Relaxed structures: Ta3Nb2V2N7

The amount of Bi in Ta3Nb2V2N7 was varied, by putting it in place of one Ta atom (site 3 of 3) in cells of 56 and 28 atoms. In each cell the atoms and the lattice relaxed.

Ta3Nb2V2N7 (P3m1), relaxed in SOGGA (VASP):
{"group": "P3m1", "cell": {"a": 2.875, "c": 19.541}, "sites": [["N", "1c", "2/3", "1/3", 0.0042], ["N", "1c", "2/3", "1/3", 0.1516], ["N", "1c", "2/3", "1/3", 0.2837], ["N", "1c", "2/3", "1/3", 0.4309], ["N", "1c", "2/3", "1/3", 0.5626], ["N", "1c", "2/3", "1/3", 0.7099], ["N", "1c", "2/3", "1/3", 0.8571], ["Nb", "1a", 0, 0, 0.6362], ["Nb", "1a", 0, 0, 0.7832], ["Ta", "1a", 0, 0, 0.0782], ["Ta", "1a", 0, 0, 0.3573], ["Ta", "1a", 0, 0, 0.9304], ["V", "1a", 0, 0, 0.2177], ["V", "1a", 0, 0, 0.497]]}

Bi substituting for Ta (site 3 of 3) in Ta3Nb2V2N7 (P3m1), 8.33% Bi, relaxed in r2SCAN (our DFT code):
{"group": "P3m1", "cell": {"a": 5.814, "c": 19.806}, "sites": [["Bi", "1a", 0, 0, 0.9302], ["N", "1b", "1/3", "2/3", 0.003], ["N", "1b", "1/3", "2/3", 0.1537], ["N", "1b", "1/3", "2/3", 0.2852], ["N", "1b", "1/3", "2/3", 0.4302], ["N", "1b", "1/3", "2/3", 0.5613], ["N", "1b", "1/3", "2/3", 0.7074], ["N", "1b", "1/3", "2/3", 0.8596], ["N", "3d", 0.3331, 0.1666, 0.2851], ["N", "3d", 0.3331, 0.1666, 0.5614], ["N", "3d", 0.3333, 0.1667, 0.4302], ["N", "3d", 0.3346, 0.1673, 0.7078], ["N", "3d", 0.3346, 0.1673, 0.1534], ["N", "3d", 0.3522, 0.1761, 0.0116], ["N", "3d", 0.3536, 0.1768, 0.8503], ["Nb", "1a", 0, 0, 0.6346], ["Nb", "1a", 0, 0, 0.7803], ["Nb", "3d", 0.0005, 0.5002, 0.6345], ["Nb", "3d", 0.5013, 0.0026, 0.7807], ["Ta", "1a", 0, 0, 0.0813], ["Ta", "1a", 0, 0, 0.3577], ["Ta", "3d", 0.5, 0, 0.3578], ["Ta", "3d", 0.501, 0.0021, 0.9308], ["Ta", "3d", 0.5012, 0.0023, 0.0809], ["V", "1a", 0, 0, 0.2191], ["V", "1a", 0, 0, 0.4963], ["V", "3d", 0.0008, 0.5004, 0.2193], ["V", "3d", 0.5, 0, 0.4962]]}

Bi substituting for Ta (site 3 of 3) in Ta3Nb2V2N7 (P3m1), 8.33% Bi, relaxed in PBEsol (our DFT code):
{"group": "P3m1", "cell": {"a": 5.783, "c": 19.695}, "sites": [["Bi", "1a", 0, 0, 0.9301], ["N", "1b", "1/3", "2/3", 0.0032], ["N", "1b", "1/3", "2/3", 0.154], ["N", "1b", "1/3", "2/3", 0.2851], ["N", "1b", "1/3", "2/3", 0.4306], ["N", "1b", "1/3", "2/3", 0.5614], ["N", "1b", "1/3", "2/3", 0.7074], ["N", "1b", "1/3", "2/3", 0.8587], ["N", "3d", 0.3329, 0.1665, 0.5615], ["N", "3d", 0.3331, 0.1666, 0.2849], ["N", "3d", 0.3333, 0.1666, 0.4306], ["N", "3d", 0.3344, 0.1672, 0.7077], ["N", "3d", 0.3345, 0.1672, 0.1536], ["N", "3d", 0.3527, 0.1763, 0.0115], ["N", "3d", 0.3541, 0.1771, 0.85], ["Nb", "1a", 0, 0, 0.6347], ["Nb", "1a", 0, 0, 0.7803], ["Nb", "3d", 0.0005, 0.5002, 0.6345], ["Nb", "3d", 0.5011, 0.0022, 0.7806], ["Ta", "1a", 0, 0, 0.0811], ["Ta", "1a", 0, 0, 0.3578], ["Ta", "3d", 0.5, 0, 0.3579], ["Ta", "3d", 0.5009, 0.0018, 0.9306], ["Ta", "3d", 0.501, 0.0019, 0.0809], ["V", "1a", 0, 0, 0.2191], ["V", "1a", 0, 0, 0.4964], ["V", "3d", 0.0008, 0.5004, 0.2193], ["V", "3d", 0.5, 0, 0.4964]]}

Bi substituting for Ta (site 3 of 3) in Ta3Nb2V2N7 (P3m1), 8.33% Bi, relaxed in SOGGA (VASP):
{"group": "P3m1", "cell": {"a": 5.771, "c": 19.663}, "sites": [["Bi", "1a", 0, 0, 0.9299], ["N", "1b", "1/3", "2/3", 0.0032], ["N", "1b", "1/3", "2/3", 0.154], ["N", "1b", "1/3", "2/3", 0.285], ["N", "1b", "1/3", "2/3", 0.4308], ["N", "1b", "1/3", "2/3", 0.5617], ["N", "1b", "1/3", "2/3", 0.7074], ["N", "1b", "1/3", "2/3", 0.8583], ["N", "3d", 0.3329, 0.1665, 0.5618], ["N", "3d", 0.3331, 0.1666, 0.2849], ["N", "3d", 0.3333, 0.1666, 0.4309], ["N", "3d", 0.3344, 0.1672, 0.7078], ["N", "3d", 0.3344, 0.1672, 0.1536], ["N", "3d", 0.3524, 0.1762, 0.0112], ["N", "3d", 0.354, 0.177, 0.8498], ["Nb", "1a", 0, 0, 0.6348], ["Nb", "1a", 0, 0, 0.7802], ["Nb", "3d", 0.0005, 0.5002, 0.6346], ["Nb", "3d", 0.501, 0.0021, 0.7806], ["Ta", "1a", 0, 0, 0.081], ["Ta", "1a", 0, 0, 0.3579], ["Ta", "3d", 0.5, 0, 0.3579], ["Ta", "3d", 0.5008, 0.0017, 0.9304], ["Ta", "3d", 0.5009, 0.0018, 0.0808], ["V", "1a", 0, 0, 0.2191], ["V", "1a", 0, 0, 0.4966], ["V", "3d", 0.0007, 0.5004, 0.2193], ["V", "3d", 0.5, 0.0001, 0.4965]]}

Bi substituting for Ta (site 3 of 3) in Ta3Nb2V2N7 (P3m1), 8.33% Bi, relaxed in r2SCAN+D3(BJ) (our DFT code):
{"group": "P3m1", "cell": {"a": 5.791, "c": 19.746}, "sites": [["Bi", "1a", 0, 0, 0.9302], ["N", "1b", "1/3", "2/3", 0.0031], ["N", "1b", "1/3", "2/3", 0.1538], ["N", "1b", "1/3", "2/3", 0.2851], ["N", "1b", "1/3", "2/3", 0.4303], ["N", "1b", "1/3", "2/3", 0.5612], ["N", "1b", "1/3", "2/3", 0.7074], ["N", "1b", "1/3", "2/3", 0.8594], ["N", "3d", 0.3331, 0.1666, 0.285], ["N", "3d", 0.3331, 0.1666, 0.5614], ["N", "3d", 0.3333, 0.1666, 0.4303], ["N", "3d", 0.3345, 0.1673, 0.7077], ["N", "3d", 0.3345, 0.1673, 0.1535], ["N", "3d", 0.3519, 0.176, 0.0115], ["N", "3d", 0.3534, 0.1767, 0.8504], ["Nb", "1a", 0, 0, 0.6346], ["Nb", "1a", 0, 0, 0.7803], ["Nb", "3d", 0.0005, 0.5002, 0.6345], ["Nb", "3d", 0.5012, 0.0024, 0.7807], ["Ta", "1a", 0, 0, 0.0812], ["Ta", "1a", 0, 0, 0.3577], ["Ta", "3d", 0.5, 0, 0.3578], ["Ta", "3d", 0.501, 0.002, 0.9307], ["Ta", "3d", 0.5011, 0.0022, 0.081], ["V", "1a", 0, 0, 0.2191], ["V", "1a", 0, 0, 0.4963], ["V", "3d", 0.0008, 0.5004, 0.2193], ["V", "3d", 0.5, 0, 0.4962]]}

Bi substituting for Ta (site 3 of 3) in Ta3Nb2V2N7 (P3m1), 16.7% Bi, spin-polarized, relaxed in r2SCAN (our DFT code):
28
Lattice="2.9228 0 0 -1.4614 2.5312 0 0 0 40.0807" pbc="T T T"
N 1.461 0.844 0.055
Ta 0 0 1.505
N 1.461 0.844 2.93
V 0 0 4.239
N 1.461 0.844 5.542
Ta 0 0 6.978
N 1.461 0.844 8.406
V 0 0 9.719
N 1.461 0.844 11
Nb 0 0 12.455
N 1.461 0.844 13.856
Nb 0 0 15.355
N 1.461 0.844 16.59
Bi 0 0 18.642
N 1.461 0.844 20.716
Ta 0 0 21.948
N 1.461 0.844 23.435
V 0 0 24.696
N 1.461 0.844 26.016
Ta 0 0 27.44
N 1.461 0.844 28.874
V 0 0 30.18
N 1.461 0.844 31.473
Nb 0 0 32.915
N 1.461 0.844 34.366
Nb 0 0 35.804
N 1.461 0.844 37.263
Ta 0 0 38.692

Bi substituting for Ta (site 3 of 3) in Ta3Nb2V2N7 (P3m1), 16.7% Bi, spin-polarized, relaxed in PBEsol (our DFT code):
28
Lattice="2.9066 0 0 -1.4533 2.5172 0 0 0 39.8413" pbc="T T T"
N 1.453 0.839 0.052
Ta 0 0 1.495
N 1.453 0.839 2.918
V 0 0 4.216
N 1.453 0.839 5.508
Ta 0 0 6.941
N 1.453 0.839 8.366
V 0 0 9.667
N 1.453 0.839 10.941
Nb 0 0 12.386
N 1.453 0.839 13.78
Nb 0 0 15.266
N 1.453 0.839 16.502
Bi 0 0 18.531
N 1.453 0.839 20.576
Ta 0 0 21.812
N 1.453 0.839 23.293
V 0 0 24.545
N 1.453 0.839 25.853
Ta 0 0 27.274
N 1.453 0.839 28.706
V 0 0 30
N 1.453 0.839 31.285
Nb 0 0 32.716
N 1.453 0.839 34.156
Nb 0 0 35.585
N 1.453 0.839 37.031
Ta 0 0 38.456

Bi substituting for Ta (site 3 of 3) in Ta3Nb2V2N7 (P3m1), 16.7% Bi, spin-polarized, relaxed in SOGGA (VASP):
28
Lattice="2.8999 0 0 -1.4499 2.5114 0 0 0 39.7643" pbc="T T T"
N 1.45 0.837 0.05
Ta 0 0 1.493
N 1.45 0.837 2.916
V 0 0 4.211
N 1.45 0.837 5.5
Ta 0 0 6.933
N 1.45 0.837 8.36
V 0 0 9.657
N 1.45 0.837 10.931
Nb 0 0 12.37
N 1.45 0.837 13.762
Nb 0 0 15.241
N 1.45 0.837 16.477
Bi 0 0 18.494
N 1.45 0.837 20.518
Ta 0 0 21.762
N 1.45 0.837 23.241
V 0 0 24.491
N 1.45 0.837 25.796
Ta 0 0 27.218
N 1.45 0.837 28.65
V 0 0 29.941
N 1.45 0.837 31.225
Nb 0 0 32.651
N 1.45 0.837 34.087
Nb 0 0 35.512
N 1.45 0.837 36.952
Ta 0 0 38.379

Bi substituting for Ta (site 3 of 3) in Ta3Nb2V2N7 (P3m1), 16.7% Bi, spin-polarized, relaxed in r2SCAN+D3(BJ) (our DFT code):
28
Lattice="2.9114 0 0 -1.4557 2.5214 0 0 0 39.939" pbc="T T T"
N 1.456 0.84 0.056
Ta 0 0 1.502
N 1.456 0.84 2.925
V 0 0 4.228
N 1.456 0.84 5.525
Ta 0 0 6.958
N 1.456 0.84 8.384
V 0 0 9.69
N 1.456 0.84 10.967
Nb 0 0 12.417
N 1.456 0.84 13.817
Nb 0 0 15.308
N 1.456 0.84 16.547
Bi 0 0 18.577
N 1.456 0.84 20.627
Ta 0 0 21.862
N 1.456 0.84 23.345
V 0 0 24.601
N 1.456 0.84 25.915
Ta 0 0 27.337
N 1.456 0.84 28.768
V 0 0 30.069
N 1.456 0.84 31.356
Nb 0 0 32.794
N 1.456 0.84 34.241
Nb 0 0 35.675
N 1.456 0.84 37.129
Ta 0 0 38.555

Bi substituting for Ta (site 3 of 3) in Ta3Nb2V2N7 (P3m1), 16.7% Bi, spin-polarized, relaxed in r2SCAN0 (our DFT code):
28
Lattice="2.9029 0 0 -1.4514 2.5139 0 0 0 39.7647" pbc="T T T"
N 1.451 0.838 0.057
Ta 0 0 1.5
N 1.451 0.838 2.922
V 0 0 4.216
N 1.451 0.838 5.5
Ta 0 0 6.933
N 1.451 0.838 8.36
V 0 0 9.654
N 1.451 0.838 10.922
Nb 0 0 12.366
N 1.451 0.838 13.762
Nb 0 0 15.247
N 1.451 0.838 16.476
Bi 0 0 18.5
N 1.451 0.838 20.531
Ta 0 0 21.764
N 1.451 0.838 23.245
V 0 0 24.489
N 1.451 0.838 25.79
Ta 0 0 27.214
N 1.451 0.838 28.641
V 0 0 29.933
N 1.451 0.838 31.209
Nb 0 0 32.644
N 1.451 0.838 34.088
Nb 0 0 35.513
N 1.451 0.838 36.962
Ta 0 0 38.386
